Orthorhombic WMo2ReTe8 from first principles

WMo2ReTe8 was derived from WMo2ReS8 (Pmm2; itself made from MoS2 by substitution) by replacing S by Te.

Method
Structure relaxed by rev-vdW-DF2 in the program VASP.

Computing times, on virtual CPUs of a shared server
Method | k-points | One run
rev-vdW-DF2 (VASP) | 9×2×5 | not given
r2SCAN (GPAW) | 9×2×5 | 5.9 min on 8 CPUs
One run is the wall time to compute the 12-atom cell from scratch, at fixed geometry with those k-points, plus any analysis of its bands, orbitals and charges, which differs between methods.

The density of states is a broadened average over interpolated bands, and can be 20% or more from the value at the Fermi level itself.

Structure
The crystal is orthorhombic (Pmm2). Its primitive cell in extended XYZ format, in Å:
12
Lattice="0 0 3.4885 14.2021 0 0 0 6.1437 0" pbc="T T T"
Te 5.12 5.104 1.744
Te 1.814 4.084 0
Te 9.082 5.104 1.744
Te 12.388 4.084 0
Te 5.453 2.072 0
Te 1.838 1.029 1.744
Te 8.75 2.072 0
Te 12.364 1.029 1.744
Mo 7.101 4.361 0
Mo 0 2.036 0
W 0 5.144 1.744
Re 7.101 0.743 1.744

Properties
Formation energy (eV/atom): rev-vdW-DF2 gives −0.097
Volume per atom (Å³): rev-vdW-DF2 gives 25.37
Density of states within 0.4 eV of E_F (states/eV per atom): rev-vdW-DF2 gives 0.24

It has no band gap in rev-vdW-DF2, and the states at the Fermi level are mainly Re d and Mo d.